Relaxed structures: In4AlAs5

In In4AlAs5, every As atom was replaced by P or Sb. Each began in the structure of In4AlAs5, and the atoms and the lattice relaxed within its symmetry.

In4AlAs5 (Imm2), relaxed in PBEsol (our DFT code):
{"group": "Imm2", "cell": {"a": 4.245, "b": 21.222, "c": 5.994}, "sites": [["Al", "2b", 0, 0.5, 0.2483], ["As", "2a", 0, 0, 0.9702], ["As", "4d", 0, 0.1997, 0.0073], ["As", "4d", 0, 0.4061, 0.008], ["In", "4d", 0, 0.0964, 0.2491], ["In", "4d", 0, 0.3026, 0.2513]]}

In4AlAs5 (Imm2), relaxed in mBEEF (VASP):
{"group": "Imm2", "cell": {"a": 4.251, "b": 21.29, "c": 6.026}, "sites": [["Al", "2b", 0, 0.5, 0.7539], ["As", "2a", 0, 0, 0.0317], ["As", "4d", 0, 0.2, 0.991], ["As", "4d", 0, 0.4064, 0.9924], ["In", "4d", 0, 0.0962, 0.752], ["In", "4d", 0, 0.3034, 0.7468]]}

In4AlP5 (Imm2), relaxed in r2SCAN (our DFT code):
{"group": "Imm2", "cell": {"a": 4.111, "b": 20.578, "c": 5.814}, "sites": [["Al", "2b", 0, 0.5, 0.7525], ["In", "4d", 0, 0.0963, 0.7509], ["In", "4d", 0, 0.3026, 0.7488], ["P", "2a", 0, 0, 0.0316], ["P", "4d", 0, 0.1997, 0.9924], ["P", "4d", 0, 0.4065, 0.9909]]}

In4AlP5 (Imm2), relaxed in PBEsol (our DFT code):
{"group": "Imm2", "cell": {"a": 4.097, "b": 20.487, "c": 5.787}, "sites": [["Al", "2b", 0, 0.5, 0.2481], ["In", "4d", 0, 0.0964, 0.2492], ["In", "4d", 0, 0.3026, 0.2512], ["P", "2a", 0, 0, 0.9691], ["P", "4d", 0, 0.1997, 0.0074], ["P", "4d", 0, 0.4063, 0.0086]]}

In4AlSb5 (Imm2), relaxed in r2SCAN (our DFT code):
{"group": "Imm2", "cell": {"a": 4.582, "b": 22.9, "c": 6.471}, "sites": [["Al", "2b", 0, 0.5, 0.7513], ["In", "4d", 0, 0.0971, 0.7508], ["In", "4d", 0, 0.3023, 0.7488], ["Sb", "2a", 0, 0, 0.0247], ["Sb", "4d", 0, 0.1999, 0.9939], ["Sb", "4d", 0, 0.4052, 0.9935]]}

In4AlSb5 (Imm2), relaxed in mBEEF (VASP):
{"group": "Imm2", "cell": {"a": 4.572, "b": 22.836, "c": 6.473}, "sites": [["Al", "2b", 0, 0.5, 0.7511], ["In", "4d", 0, 0.0974, 0.75], ["In", "4d", 0, 0.3015, 0.7495], ["Sb", "2a", 0, 0, 0.023], ["Sb", "4d", 0, 0.1996, 0.9954], ["Sb", "4d", 0, 0.4047, 0.9931]]}

In4AlP5 (Imm2), held on the lattice of In4AlAs5, relaxed in r2SCAN (our DFT code):
{"group": "Imm2", "cell": {"a": 4.255, "b": 21.289, "c": 6.014}, "sites": [["Al", "2b", 0, 0.5, 0.2447], ["In", "4d", 0, 0.0963, 0.2491], ["In", "4d", 0, 0.3024, 0.2527], ["P", "2a", 0, 0, 0.9692], ["P", "4d", 0, 0.1996, 0.0072], ["P", "4d", 0, 0.4063, 0.009]]}

In4AlP5 (Imm2), held on the lattice of In4AlAs5, relaxed in PBEsol (our DFT code):
{"group": "Imm2", "cell": {"a": 4.245, "b": 21.222, "c": 5.994}, "sites": [["Al", "2b", 0, 0.5, 0.7547], ["In", "4d", 0, 0.0964, 0.7508], ["In", "4d", 0, 0.3023, 0.7474], ["P", "2a", 0, 0, 0.0299], ["P", "4d", 0, 0.1996, 0.993], ["P", "4d", 0, 0.406, 0.9915]]}

In4AlP5 (Imm2), held on the lattice of In4AlAs5, relaxed in mBEEF (VASP):
{"group": "Imm2", "cell": {"a": 4.252, "b": 21.291, "c": 6.025}, "sites": [["Al", "2b", 0, 0.5, 0.7567], ["In", "4d", 0, 0.0961, 0.7518], ["In", "4d", 0, 0.3033, 0.7457], ["P", "2a", 0, 0, 0.0318], ["P", "4d", 0, 0.1998, 0.9916], ["P", "4d", 0, 0.4066, 0.9917]]}
